LaAu2BiS4 (P2/m)

This crystal was built from LaAg2BiS4 (P2/m) by replacing Ag by Au.

The geometry is from r2SCAN (VASP, 520 eV cutoff) under symmetry constraints. Single-point runs followed with HLE17 (VASP). Values from PBEsol (VASP) and the machine-learned potential MACE-MPA-0 follow a separate relaxation.

Computing times, on virtual CPUs of a shared Intel Xeon server
Method | k-points | One run
r2SCAN (VASP) | 7×10×6 | not given
r2SCAN (GPAW) | 7×10×6 | 11 min on 8 CPUs
PBEsol (VASP) | 7×10×6 | not given
HLE17 (VASP) | 7×10×6 | not given
MACE-MPA-0 | n/a | under 1 s on 1 CPU
One run is the wall time to compute the 8-atom cell from scratch, at fixed geometry with those k-points, plus any analysis of its bands, orbitals and charges, which differs between methods.

A machine-learned potential finds that this structure, once disturbed, distorts and gains at least 190 meV per atom. Spin-orbit coupling is left out of the properties listed below, though the crystal holds Bi. The formation energy's elemental references include the S8 molecule. HLE17 is the meta-GGA TPSS with its exchange raised by a quarter and its correlation halved, for band gaps. The density of states is a broadened average over interpolated bands, and can be 20% or more from the value at the Fermi level itself.

Method | Band gap (eV) | Formation energy (eV/atom) | Volume per atom (Å³) | Density of states at E_F (states/eV per atom)
r2SCAN | 0.00 | −0.722 | 23.30 | 0.05
PBEsol | 0.00 | −0.629 | 21.85 | 0.10
MACE-MPA-0 | n/a | −0.583 | 23.15 | n/a
HLE17 | 0.38 | n/a | n/a | n/a

It has no band gap in r2SCAN.

At 0 K, MACE-MPA-0 finds it unstable against strain.

The crystal is monoclinic (P2/m). Its primitive cell in extended XYZ format, in Å:
8
Lattice="7.0616 0 -0.4445 0 4.0432 0 -3.323 0 6.7388" pbc="T T T"
S -0.526 0 4.616
S 4.264 0 1.679
S 1.009 2.022 1.318
S 2.729 2.022 4.977
Au 0 0 0
Au -1.661 2.022 3.369
La 3.531 2.022 -0.222
Bi 1.869 0 3.147